Relaxed structures: Ti3InN

In Ti3InN, a fraction x of the In atoms was replaced by Ga. Every composition used one cell of 15 atoms with 3 of these sites, and the atoms and the lattice relaxed.

Ti3InN (R-3m), relaxed in PBEsol (VASP):
{"group": "R-3m", "cell": {"a": 5.871, "c": 7.186}, "sites": [["In", "3a", 0, 0, 0], ["N", "3b", 0, 0, 0.5], ["Ti", "9e", 0, 0.5, 0]]}

Ti9InGa2N3 (P-3m1), unstable to distortion according to a learned potential, relaxed in r2SCAN (VASP):
{"group": "P-3m1", "cell": {"a": 5.862, "c": 7.094}, "sites": [["Ga", "2d", "1/3", "2/3", 0.1691], ["In", "1b", 0, 0, 0.5], ["N", "1a", 0, 0, 0], ["N", "2d", "1/3", "2/3", 0.6664], ["Ti", "3f", 0, 0.5, 0.5], ["Ti", "6i", 0.1689, 0.3378, 0.8386]]}

Ti3GaN (R-3m), relaxed in PBEsol (VASP):
{"group": "R-3m", "cell": {"a": 5.756, "c": 7.029}, "sites": [["Ga", "3a", 0, 0, 0], ["N", "3b", 0, 0, 0.5], ["Ti", "9e", 0, 0.5, 0]]}
